Relaxed structures: SnO2

In SnO2, every Sn atom was replaced by C, Ti or Ge. Each began in the structure of SnO2, and the atoms and the lattice relaxed within its symmetry.

TiO2 (I-42d), held on the lattice of SnO2, relaxed in PBEsol (VASP):
{"group": "I-42d", "cell": {"a": 5.791, "c": 7.86}, "sites": [["O", "8d", 0.0746, 0.25, 0.125], ["Ti", "4a", 0, 0, 0]]}
